Relaxed structures: ScVZn2

In ScVZn2, the spins of the V atoms were started parallel, alternating in sign from one plane of V to the next, or absent. The atoms, the lattice and the sizes of the moments relaxed in each state.

ScVZn2 (P4/mmm), spins ferromagnetic, unstable to distortion according to a learned potential, relaxed in PBEsol (GPAW):
{"group": "P4/mmm", "cell": {"a": 3.222, "c": 6.033}, "sites": [["Sc", "1c", 0.5, 0.5, 0], ["V", "1d", 0.5, 0.5, 0.5], ["Zn", "2g", 0, 0, 0.2795]]}

ScVZn2 (P4/mmm), spins alternating (001) planes, relaxed in PBEsol (GPAW):
{"group": "P4/mmm", "cell": {"a": 3.224, "c": 6.003}, "sites": [["Sc", "1c", 0.5, 0.5, 0], ["V", "1d", 0.5, 0.5, 0.5], ["Zn", "2g", 0, 0, 0.2794]]}

ScVZn2 (started in P4/mmm), spins alternating (100) planes, relaxed in PBEsol (GPAW):
{"group": "Pmmm", "cell": {"a": 2.869, "b": 3.692, "c": 5.818}, "sites": [["Sc", "1f", 0.5, 0.5, 0], ["V", "1h", 0.5, 0.5, 0.5], ["Zn", "2q", 0, 0, 0.2772]]}

ScVZn2 (P4/mmm), spins alternating (110) planes, relaxed in PBEsol (GPAW):
{"group": "P4/mmm", "cell": {"a": 3.219, "c": 6.04}, "sites": [["Sc", "1c", 0.5, 0.5, 0], ["V", "1d", 0.5, 0.5, 0.5], ["Zn", "2g", 0, 0, 0.2756]]}

ScVZn2 (P4/mmm), no spin, relaxed in PBEsol (GPAW):
{"group": "P4/mmm", "cell": {"a": 3.099, "c": 6.398}, "sites": [["Sc", "1c", 0.5, 0.5, 0], ["V", "1d", 0.5, 0.5, 0.5], ["Zn", "2g", 0, 0, 0.275]]}
